Orthorhombic NaNbS3 from first principles

This crystal was built from KNbO3 (Amm2) by replacing O by S, then replacing K by Na.

Method
The geometry is from PBEsol (Quantum ESPRESSO, 45 Ry cutoff) under symmetry constraints. Single-point runs followed with the hybrid HSE06 (VASP). Values from the machine-learned potential PET-OMAD-S and r2SCAN (GPAW) follow a separate relaxation.

Computing times, on virtual CPUs of a shared Intel Xeon server
Method | k-points | One run
PBEsol (Quantum ESPRESSO) | 7×7×7 | 1.9 min on 2 CPUs
r2SCAN (GPAW) | 7×7×7 | not given
TASK (VASP) | 7×7×7 | not given
HSE06 (VASP) | 4×4×4 | not given
RPA@r2SCAN (VASP) | n/a | not given
PET-OMAD-S | n/a | under 1 s on 1 CPU
One run is the wall time to compute the 5-atom cell from scratch, at fixed geometry with those k-points, plus any analysis of its bands, orbitals and charges, which differs between methods. The RPA's time for a cell covers about twenty starts of its program, on the primitive cell and several k-meshes, which count as one run.

A machine-learned potential finds that this structure, once disturbed, distorts and gains at least 63 meV per atom. The formation energy's elemental references include the S8 molecule.

Properties
Property | Method and value
Band gap (eV) | PBEsol gives 0.00, HSE06 gives 0.17, r2SCAN gives 0.58
Formation energy (eV/atom) | PBEsol gives −0.878, PET-OMAD-S gives −0.886, r2SCAN gives −1.064
Volume per atom (Å³) | PBEsol gives 22.06, PET-OMAD-S gives 22.24, r2SCAN gives 23.73
Harmonic-mean electron mass (m_e) | r2SCAN gives 0.467
Harmonic-mean hole mass (m_e) | r2SCAN gives 0.59

It has no band gap in PBEsol.

Stability
At 0 K, PET-OMAD-S finds it unstable, with imaginary vibration at the zone centre (down to 50i cm⁻¹). The RPA's numerical error is about 5 meV per atom in a crystal with a clear gap and 15 in one without, or at times three times that, so it doesn't resolve smaller differences. In RPA@r2SCAN (VASP), at the PBEsol geometry and so with some strain energy, this crystal's formation energy from the elements is −1.023 eV/atom.

Structure
The crystal is orthorhombic (Amm2). Its primitive cell in extended XYZ format, in Å:
5
Lattice="0 0 -4.5653 3.4897 3.4619 0 3.4897 -3.4619 0" pbc="T T T"
S 2.986 0 0
S 5.23 -1.73 -2.283
S 5.23 1.73 -2.283
Na 0.022 0 0
Nb 3.821 0 -2.283

Nb has 6 S at 2.23 to 2.71 Å.